Relaxed structures: SnS2

In a sheet of SnS2, every Sn atom was replaced by Ti, Hf or Ta. Each began in the structure of SnS2, and the atoms and the in-plane lattice relaxed within its symmetry.

A sheet of TiS2, held on the lattice of SnS2, relaxed in PBEsol (Quantum ESPRESSO):
3
Lattice="3.6443 0 0 -1.8221 3.1561 0 0 0 15.9563" pbc="T T F"
S 0 2.104 6.688
Ti 0 0 7.978
S 1.822 1.052 9.268
